Relaxed structures: Cu2ZnSiS4

In Cu2ZnSiS4, one Zn atom in 4 was replaced by Ag or Au. All runs used one cell of 32 atoms, in which the atoms and the lattice relaxed.

Ag substituting for Zn in Cu2ZnSiS4 (Pc), 1 in 4, relaxed in r2SCAN:
32
Lattice="-6.1513 -6.4067 -0.007 6.1544 -6.4096 0.0009 6.156 0.0021 7.3674" pbc="T T T"
S 0.958 -11.712 0.005
Cu 0.032 -7.378 0.015
Cu -0.045 -0.979 0.032
S 3.82 -7.35 0.077
S -2.228 -7.246 0.121
Si -3.038 -5.296 0.059
S -2.349 -4.251 1.82
S 3.8 -4.285 1.77
Cu 3.055 -2.101 1.809
Zn -0.005 -10.723 1.873
S 0.752 -8.499 1.942
Cu 3.039 -8.503 1.895
Zn 0.004 -4.316 1.874
S 0.778 -2.093 1.908
S 4.079 -7.446 3.603
S 3.975 -1.123 3.646
Cu 3.085 -11.837 3.695
Si -0.021 -7.528 3.718
Si 6.186 -7.494 3.671
S 0.776 -5.516 3.721
S 6.953 -5.482 3.734
Cu 3.072 -5.404 3.689
Cu 6.169 -10.726 5.533
S 0.551 -8.533 5.485
S 6.871 -8.518 5.459
Cu 6.088 -4.327 5.52
S 3.905 -10.845 5.598
Ag 3.002 -8.52 5.571
S 3.806 -4.321 5.624
Zn 3.068 -2.088 5.557
S 7.115 -5.273 7.345
Si 9.273 -5.316 7.363

Ag substituting for Zn in Cu2ZnSiS4 (Pc), 1 in 4, relaxed in PBEsol:
32
Lattice="-6.1081 -6.3603 -0.0066 6.1089 -6.3611 0.0007 6.1112 0.0031 7.2998" pbc="T T T"
Cu 0.036 -7.329 0.02
Cu -0.044 -0.973 0.034
S 3.806 -7.307 0.082
S -2.204 -7.223 0.117
Si -3.019 -5.266 0.054
S -2.338 -4.217 1.821
S 3.769 -4.239 1.775
Cu 3.03 -2.088 1.797
Zn -0.01 -10.642 1.855
S 0.759 -8.437 1.904
Cu 3.018 -8.444 1.872
Zn -0.002 -4.283 1.857
S 0.779 -2.078 1.871
S 4.019 -7.389 3.574
Si 6.138 -7.436 3.641
Cu 3.052 -5.357 3.649
S 3.932 -1.107 3.609
Cu 3.06 -11.75 3.659
Si -0.015 -7.469 3.686
S 0.785 -5.455 3.695
S 6.912 -5.422 3.709
S 6.815 -8.466 5.434
S 3.879 -10.742 5.523
Cu 6.123 -10.643 5.48
S 0.563 -8.482 5.458
Ag 2.983 -8.452 5.518
S 3.787 -4.29 5.549
Cu 6.041 -4.291 5.472
Zn 3.04 -2.075 5.509
S 7.037 -11.632 7.294
Si 9.203 -5.27 7.293
S 7.039 -5.242 7.269

Au substituting for Zn in Cu2ZnSiS4 (Pc), 1 in 4, relaxed in r2SCAN:
32
Lattice="-6.161 -6.3975 -0.006 6.1513 -6.3882 0.0015 6.159 0.0073 7.3642" pbc="T T T"
S 0.948 -11.687 -0.001
Cu 0.031 -7.363 0.013
Si -3.047 -5.292 0.048
Cu -0.051 -0.978 0.037
S -2.227 -7.253 0.106
S 3.818 -7.317 0.072
S -2.351 -4.257 1.81
S 3.803 -4.275 1.775
Cu 3.066 -2.09 1.814
Zn -0.013 -10.705 1.871
S 0.752 -8.483 1.941
Cu 3.04 -8.479 1.889
Zn 0.002 -4.306 1.872
S 0.784 -2.089 1.91
S 4.075 -7.457 3.621
S 3.986 -1.11 3.649
Cu 3.082 -11.793 3.71
Si -0.021 -7.506 3.709
Si 6.191 -7.478 3.677
S 0.775 -5.501 3.721
S 6.956 -5.467 3.732
Cu 3.073 -5.409 3.683
Cu 6.147 -10.695 5.528
S 0.536 -8.527 5.488
S 6.875 -8.497 5.461
Cu 6.079 -4.329 5.517
S 3.885 -10.765 5.597
Au 2.914 -8.431 5.59
S 3.802 -4.315 5.614
Zn 3.071 -2.083 5.556
S 7.116 -5.254 7.343
Si 9.272 -5.277 7.357

Au substituting for Zn in Cu2ZnSiS4 (Pc), 1 in 4, relaxed in PBEsol:
32
Lattice="-6.1147 -6.3562 -0.0044 6.1057 -6.3476 -0.0005 6.1109 0.0072 7.2948" pbc="T T T"
Cu 0.035 -7.319 0.023
Si -3.027 -5.265 0.046
Cu -0.049 -0.971 0.042
S 3.802 -7.283 0.079
S -2.205 -7.231 0.104
S -2.34 -4.222 1.815
S 3.771 -4.231 1.775
Cu 3.037 -2.077 1.797
Zn -0.015 -10.633 1.853
S 0.759 -8.43 1.905
Cu 3.019 -8.43 1.867
Zn -0.005 -4.278 1.856
S 0.781 -2.077 1.874
S 4.013 -7.396 3.585
Si 6.14 -7.426 3.645
Cu 3.053 -5.358 3.64
S 3.94 -1.101 3.61
Cu 3.056 -11.726 3.666
Si -0.013 -7.457 3.682
S 0.785 -5.448 3.694
S 6.912 -5.413 3.706
S 6.813 -8.453 5.435
S 3.862 -10.69 5.517
Cu 6.106 -10.624 5.472
S 0.55 -8.48 5.466
Au 2.922 -8.402 5.522
S 3.78 -4.286 5.539
Cu 6.03 -4.293 5.466
Zn 3.04 -2.071 5.507
S 7.028 -11.614 7.283
S 7.036 -5.228 7.264
Si 9.197 -5.242 7.284
